Crystal record: CoNiB (Fmmm)

The starting structure is that of Ni2B (I4/mcm), with half of the Ni replaced by Co in one ordered arrangement.

Method
We optimised the atoms and lattice with plane-wave PBE in VASP, keeping the symmetry. For comparison we relaxed it with the machine-learned potential MACE-MPA-0.

Computing times, on virtual CPUs of a shared server
Method | k-points | One run
PBE (VASP) | 13×13×13 | 3.3 min on 6 CPUs
MACE-MPA-0 | n/a | under 1 s on 1 CPU
One run is the wall time to compute the 6-atom cell from scratch, at fixed geometry with those k-points, plus any analysis of its bands, orbitals and charges, which differs between methods.

The density of states is a broadened average over interpolated bands, and can be 20% or more from the value at the Fermi level itself. Bulk CoNiB was computed with parallel spins. At its relaxed geometry under PBE, one antiparallel start ends about 25 meV per magnetic atom higher, and no other order was tried.

Structure
Orthorhombic, Fmmm (No. 69), with a = 4.209 Å, b = 7.006 Å, c = 7.070 Å
B 8f (1/4, 1/4, 1/4)
Co 8i (0, 0, 0.167)
Ni 8h (0, 0.332, 0)

Properties
Property | PBE | MACE-MPA-0
Formation energy (eV/atom) | −0.257 | −0.259
Spin moment per atom (μB) | 0.22 | n/a
Volume per atom (Å³) | 8.69 | 8.68
Bulk modulus (GPa) | n/a | 242
Density of states at E_F (states/eV per atom) | 0.84 | n/a

It has no band gap in PBE, and the states at the Fermi level are mainly Co d and Ni d.

Stability
At 0 K, MACE-MPA-0 finds no imaginary vibration in a supercell of 48 atoms.